Relaxed structures: HfTiTaNbN4

In HfTiTaNbN4, every Ta atom was replaced by V, Ru or W. Each began in the structure of HfTiTaNbN4, and the atoms and the lattice relaxed within its symmetry.

HfTiTaNbN4 (P2/m), unstable to distortion according to a learned potential, relaxed in PBEsol (VASP):
{"group": "P2/m", "cell": {"a": 5.33, "b": 3.086, "c": 5.384, "beta": 109.44}, "sites": [["Hf", "1f", 0, 0.5, 0.5], ["N", "2m", 0.2509, 0, 0.7452], ["N", "2n", 0.2543, 0.5, 0.2559], ["Nb", "1e", 0.5, 0.5, 0], ["Ta", "1a", 0, 0, 0], ["Ti", "1g", 0.5, 0, 0.5]]}

HfTiTaNbN4 (P2/m), unstable to distortion according to a learned potential, relaxed in PBE (SIESTA):
{"group": "P2/m", "cell": {"a": 5.391, "b": 3.123, "c": 5.45, "beta": 109.41}, "sites": [["Hf", "1f", 0, 0.5, 0.5], ["N", "2m", 0.2501, 0, 0.7451], ["N", "2n", 0.2534, 0.5, 0.2554], ["Nb", "1e", 0.5, 0.5, 0], ["Ta", "1a", 0, 0, 0], ["Ti", "1g", 0.5, 0, 0.5]]}

HfTiNbVN4 (P2/m), spin-polarized, unstable to distortion according to a learned potential, relaxed in PBE (SIESTA):
{"group": "P2/m", "cell": {"a": 5.333, "b": 3.108, "c": 5.355, "beta": 109.34}, "sites": [["Hf", "1e", 0.5, 0.5, 0], ["N", "2m", 0.2509, 0, 0.7505], ["N", "2n", 0.2494, 0.5, 0.2507], ["Nb", "1f", 0, 0.5, 0.5], ["Ti", "1g", 0.5, 0, 0.5], ["V", "1a", 0, 0, 0]]}

HfTiNbRuN4 (P2/m), unstable to distortion according to a learned potential, relaxed in PBE (SIESTA):
{"group": "P2/m", "cell": {"a": 5.285, "b": 3.161, "c": 5.435, "beta": 109.64}, "sites": [["Hf", "1e", 0.5, 0.5, 0], ["N", "2m", 0.2568, 0, 0.7459], ["N", "2n", 0.2591, 0.5, 0.2619], ["Nb", "1f", 0, 0.5, 0.5], ["Ru", "1a", 0, 0, 0], ["Ti", "1g", 0.5, 0, 0.5]]}

HfTiNbWN4 (P2/m), unstable to distortion according to a learned potential, relaxed in PBE (SIESTA):
{"group": "P2/m", "cell": {"a": 5.373, "b": 3.111, "c": 5.413, "beta": 109.29}, "sites": [["Hf", "1f", 0, 0.5, 0.5], ["N", "2m", 0.2531, 0, 0.7437], ["N", "2n", 0.2574, 0.5, 0.2574], ["Nb", "1e", 0.5, 0.5, 0], ["Ti", "1g", 0.5, 0, 0.5], ["W", "1a", 0, 0, 0]]}

HfTiNbVN4 (P2/m), held on the lattice of HfTiTaNbN4, spin-polarized, relaxed in PBEsol (VASP):
{"group": "P2/m", "cell": {"a": 5.33, "b": 3.086, "c": 5.384, "beta": 109.44}, "sites": [["Hf", "1f", 0, 0.5, 0.5], ["N", "2m", 0.25, 0, 0.7489], ["N", "2n", 0.2508, 0.5, 0.2495], ["Nb", "1e", 0.5, 0.5, 0], ["Ti", "1g", 0.5, 0, 0.5], ["V", "1a", 0, 0, 0]]}

HfTiNbVN4 (P2/m), held on the lattice of HfTiTaNbN4, spin-polarized, relaxed in PBE (SIESTA):
{"group": "P2/m", "cell": {"a": 5.391, "b": 3.123, "c": 5.45, "beta": 109.4}, "sites": [["Hf", "1f", 0, 0.5, 0.5], ["N", "2m", 0.2493, 0, 0.7484], ["N", "2n", 0.251, 0.5, 0.2502], ["Nb", "1e", 0.5, 0.5, 0], ["Ti", "1g", 0.5, 0, 0.5], ["V", "1a", 0, 0, 0]]}
